Relaxed structures: GeBi2S2Te2

A uniaxial stress strained a sheet of GeBi2S2Te2 in its plane, at right angles to a shortest lattice vector. Positive strain is tensile. The atoms and the rest of the lattice relaxed, so that the only stress is the imposed one.

A sheet of GeBi2S2Te2, relaxed in PBEsol:
7
Lattice="0 4.0828 0 -3.5358 -2.0414 0 0 0 23.9834" pbc="T T F"
S 0 0 6.701
Ge -1.179 2.041 7.662
Te -2.357 0 9.785
Bi 0 0 11.678
Te -1.179 2.041 13.851
Bi -2.357 0 16.012
S 0 0 17.386

A sheet of GeBi2S2Te2, +0.8% uniaxial strain in its plane, at right angles to a shortest lattice vector, relaxed in PBEsol:
7
Lattice="0 4.0712 0 -3.5644 -2.0356 0 0 0 23.9834" pbc="T T F"
S -3.544 2.036 6.712
Ge -1.156 2.036 7.668
Te -2.366 0 9.791
Bi -3.561 2.036 11.679
Te -1.199 2.036 13.848
Bi -2.401 0 16.005
S -0.03 0 17.373

A sheet of GeBi2S2Te2, +1.6% uniaxial strain in its plane, at right angles to a shortest lattice vector, relaxed in PBEsol:
7
Lattice="0 4.0585 0 -3.5927 -2.0292 0 0 0 23.9834" pbc="T T F"
S -3.555 2.029 6.724
Ge -1.136 2.029 7.674
Te -2.371 0 9.797
Bi -3.583 2.029 11.68
Te -1.219 2.029 13.844
Bi -2.446 0 15.997
S -0.061 0 17.359

A sheet of GeBi2S2Te2, +3.2% uniaxial strain in its plane, at right angles to a shortest lattice vector, relaxed in PBEsol:
7
Lattice="0 4.0368 0 -3.6493 -2.0184 0 0 0 23.9834" pbc="T T F"
S -3.577 2.018 6.746
Ge -1.09 2.018 7.686
Te -2.388 0 9.811
Bi -3.631 2.018 11.683
Te -1.26 2.018 13.838
Bi -2.533 0 15.982
S -0.118 0 17.33

A sheet of GeBi2S2Te2, +3.2% uniaxial strain in its plane, at right angles to a shortest lattice vector, other dimensions held, relaxed in PBEsol:
7
Lattice="0 4.0831 0 -3.6493 -2.0416 0 0 0 23.9834" pbc="T T F"
S -3.599 2.042 6.775
Ge -1.122 2.042 7.699
Te -2.4 0 9.823
Bi -3.635 2.042 11.684
Te -1.248 2.042 13.83
Bi -2.506 0 15.965
S -0.087 0 17.299
